NiAg3O6 (Cmmm)

NiAg3O6 was built from NiCu3O6 (Cmmm) by replacing Cu by Ag.

How was it computed?
We optimised the atoms and lattice with plane-wave r2SCAN in our DFT code, keeping the symmetry. We then ran the hybrid HSE06 (our DFT code) and PBEsol+SOC (VASP) on the result. For comparison we relaxed it with PBEsol (our DFT code).

Computing times, on virtual CPUs of a shared AMD EPYC server
Method | k-points | One run
r2SCAN (our DFT code) | 5×5×11 | 50 s on 1 CPU
r2SCAN (VASP) | 5×5×11 | not given
PBEsol (our DFT code) | 5×5×11 | 34 s on 1 CPU
PBEsol+SOC (VASP) | 5×5×11 | not given
r2SCAN+rVV10 (our DFT code) | 5×5×11 | 36 s on 1 CPU
MS0 (VASP) | 5×5×11 | not given
HSE06 (our DFT code) | 5×5×10 | 96 s on 6 CPUs
PBEsol+DMFT (w2dynamics) | 12×6×6 | not given
One run is the wall time to compute the 10-atom cell from scratch, at fixed geometry with those k-points, plus any analysis of its bands, orbitals and charges, which differs between methods. DMFT's k-points and times are for primitive cells, which can have fewer atoms, and one run covers its bands and all the iterations of its loop.

A machine-learned potential finds that this structure, once disturbed, distorts and gains at least 39 meV per atom. The properties listed below are for a state with no moment on Ni. HSE06 tends to make a metal's bands too wide and its moments too large, so a GGA is often nearer to measurement. The density of states is a broadened average over interpolated bands, and can be 20% or more from the value at the Fermi level itself.

Where are the atoms?
The crystal is orthorhombic (Cmmm). Its primitive cell in POSCAR format:
NiAg3O6
1.0
4.0628 -5.2443 0
4.0628 5.2443 0
0 0 2.9207
O Ni Ag
6 1 3
Direct
0.6082 0.3918 0.5
0.3918 0.6082 0.5
0.0518 0.3129 0
0.9482 0.6871 0
0.3129 0.0518 0
0.6871 0.9482 0
0.5 0.5 0
0 0 0
0 0.5 0.5
0.5 0 0.5

What does the calculation predict?
Property | Method and value
Formation energy (eV/atom) | r2SCAN gives −0.120, PBEsol gives −0.106
Volume per atom (Å³) | r2SCAN gives 12.45, PBEsol gives 12.21
Density of states at E_F (states/eV per atom) | r2SCAN gives 0.61, HSE06 gives 0.31, PBEsol gives 0.74, PBEsol+SOC gives 0.74
Highest phonon at Γ (cm⁻¹) | PBEsol gives 653

It has no band gap in r2SCAN, and the states at the Fermi level are mainly O p and Ni d. It has none in HSE06 either. In VASP, r2SCAN gives a formation energy of −0.161 eV/atom. Local-orbital vdW-DF in the program SIESTA disagrees on the volume per atom, giving 13.58 Å³. Dynamical mean-field theory (PBEsol+DMFT in w2dynamics; U = 8.9 eV and J = 0.93 eV on Ni d; a static U of 8 eV on O p) describes the paramagnet at 600 K. Such results depend on U and J, and some true Mott insulators stay metals. The paramagnet is a metal whose quasiparticles are damped, so its mass enhancement is rough. It has a mass enhancement of 1.0 and unscreened d moments of up to 1.1 μB.

What is known of its stability?
At 0 K, PBEsol finds it unstable against strain.